Crystal record: Pt5B4 (P63/mmc)

Pt5B4 was built from Rh5B4 (P63/mmc) by replacing Rh by Pt.

Structure relaxed by PBEsol in the program Quantum ESPRESSO. Relaxed separately: the machine-learned potential PET-OMat-S.

Computing times, on virtual CPUs of a shared server
Method | k-points | One run
PBEsol (Quantum ESPRESSO) | 10×10×2 | 3 min on 8 CPUs
r2SCAN+rVV10 (VASP) | 10×10×2 | not given
PET-OMat-S | n/a | under 1 s on 1 CPU
One run is the wall time to compute the 18-atom cell from scratch, at fixed geometry with those k-points, plus any analysis of its bands, orbitals and charges, which differs between methods.

The density of states is a broadened average over interpolated bands, and can be 20% or more from the value at the Fermi level itself.

data_Pt5B4
_symmetry_space_group_name_H-M 'P63/mmc'
_symmetry_Int_Tables_number 194
_cell_length_a 3.615
_cell_length_b 3.615
_cell_length_c 18.286
_cell_angle_alpha 90
_cell_angle_beta 90
_cell_angle_gamma 120
loop_
_atom_site_label
_atom_site_fract_x
_atom_site_fract_y
_atom_site_fract_z
B1 0.6667 0.3333 0.0855
B2 0.6667 0.3333 0.2009
Pt1 0 0 0.1426
Pt2 0.3333 0.6667 0.0475
Pt3 0.3333 0.6667 0.25

At 0 K, PET-OMat-S finds it unstable, with imaginary vibration at the zone centre (down to 37i cm⁻¹).

Property | Method and value
Formation energy (eV/atom) | PBEsol gives −0.068, PET-OMat-S gives −0.069
Volume per atom (Å³) | PBEsol gives 11.50, PET-OMat-S gives 11.85
Bulk modulus (GPa) | PET-OMat-S gives 234
Density of states within 0.4 eV of E_F (states/eV per atom) | PBEsol gives 0.36

It has no band gap in PBEsol.